Relaxed structures: CuAlSTe

In CuAlSTe, every Al atom was replaced by Ga or In. Each began in the structure of CuAlSTe, and the atoms and the lattice relaxed within its symmetry.

CuAlSTe (I212121), relaxed in r2SCAN (our DFT code):
{"group": "I2_12_12_1", "cell": {"a": 5.676, "b": 5.689, "c": 11.201}, "sites": [["Al", "4c", 0, 0.25, 0.1105], ["Cu", "4c", 0, 0.25, 0.6009], ["S", "4b", 0.25, 0.4862, 0], ["Te", "4a", 0.2375, 0, 0.75]]}

CuAlSTe (I212121), relaxed in LDA (VASP):
{"group": "I2_12_12_1", "cell": {"a": 5.565, "b": 5.608, "c": 11.109}, "sites": [["Al", "4c", 0, 0.25, 0.6398], ["Cu", "4c", 0, 0.25, 0.1498], ["S", "4a", 0.2448, 0.5, 0.75], ["Te", "4b", 0.25, 0.018, 0]]}

CuAlSTe (I212121), relaxed in OFR2 (VASP):
{"group": "I2_12_12_1", "cell": {"a": 5.641, "b": 5.649, "c": 11.158}, "sites": [["Al", "4c", 0, 0.25, 0.6394], ["Cu", "4c", 0, 0.25, 0.1488], ["S", "4a", 0.2397, 0.5, 0.75], ["Te", "4b", 0.25, 0.0149, 0]]}

CuGaSTe (I212121), relaxed in r2SCAN (our DFT code):
{"group": "I2_12_12_1", "cell": {"a": 5.654, "b": 5.713, "c": 11.264}, "sites": [["Cu", "4c", 0, 0.25, 0.5992], ["Ga", "4c", 0, 0.25, 0.1143], ["S", "4b", 0.25, 0.492, 0], ["Te", "4a", 0.2303, 0, 0.75]]}

CuGaSTe (I212121), relaxed in PBEsol (our DFT code):
{"group": "I2_12_12_1", "cell": {"a": 5.608, "b": 5.652, "c": 11.24}, "sites": [["Cu", "4c", 0, 0.25, 0.5983], ["Ga", "4c", 0, 0.25, 0.1145], ["S", "4b", 0.25, 0.4973, 0], ["Te", "4a", 0.2257, 0, 0.75]]}

CuGaSTe (I212121), relaxed in LDA (SIESTA):
{"group": "I2_12_12_1", "cell": {"a": 5.581, "b": 5.647, "c": 11.204}, "sites": [["Cu", "4c", 0, 0.25, 0.5959], ["Ga", "4c", 0, 0.25, 0.1151], ["S", "4b", 0.25, 0.4962, 0], ["Te", "4a", 0.225, 0, 0.75]]}

CuInSTe (I212121), relaxed in r2SCAN (our DFT code):
{"group": "I2_12_12_1", "cell": {"a": 5.865, "b": 5.912, "c": 11.781}, "sites": [["Cu", "4c", 0, 0.25, 0.1508], ["In", "4c", 0, 0.25, 0.6345], ["S", "4a", 0.2299, 0.5, 0.25], ["Te", "4b", 0.25, 0.0432, 0]]}

CuInSTe (I212121), relaxed in LDA (VASP):
{"group": "I2_12_12_1", "cell": {"a": 5.758, "b": 5.811, "c": 11.604}, "sites": [["Cu", "4c", 0, 0.25, 0.1507], ["In", "4c", 0, 0.25, 0.6346], ["S", "4a", 0.2241, 0.5, 0.25], ["Te", "4b", 0.25, 0.0482, 0]]}

CuInSTe (I212121), relaxed in OFR2 (VASP):
{"group": "I2_12_12_1", "cell": {"a": 5.819, "b": 5.875, "c": 11.699}, "sites": [["Cu", "4c", 0, 0.25, 0.1499], ["In", "4c", 0, 0.25, 0.6346], ["S", "4a", 0.2272, 0.5, 0.25], ["Te", "4b", 0.25, 0.0451, 0]]}

CuGaSTe (I212121), held on the lattice of CuAlSTe, relaxed in r2SCAN (our DFT code):
{"group": "I2_12_12_1", "cell": {"a": 5.676, "b": 5.689, "c": 11.201}, "sites": [["Cu", "4c", 0, 0.25, 0.5992], ["Ga", "4c", 0, 0.25, 0.1142], ["S", "4b", 0.25, 0.4923, 0], ["Te", "4a", 0.2306, 0, 0.75]]}

CuGaSTe (I212121), held on the lattice of CuAlSTe, relaxed in PBEsol (our DFT code):
{"group": "I2_12_12_1", "cell": {"a": 5.613, "b": 5.642, "c": 11.178}, "sites": [["Cu", "4c", 0, 0.25, 0.1517], ["Ga", "4c", 0, 0.25, 0.6357], ["S", "4a", 0.2476, 0.5, 0.75], ["Te", "4b", 0.25, 0.0237, 0]]}

CuGaSTe (I212121), held on the lattice of CuAlSTe, relaxed in LDA (SIESTA):
{"group": "I2_12_12_1", "cell": {"a": 5.609, "b": 5.612, "c": 11.125}, "sites": [["Cu", "4c", 0, 0.25, 0.1541], ["Ga", "4c", 0, 0.25, 0.6352], ["S", "4a", 0.2466, 0.5, 0.75], ["Te", "4b", 0.25, 0.0244, 0]]}
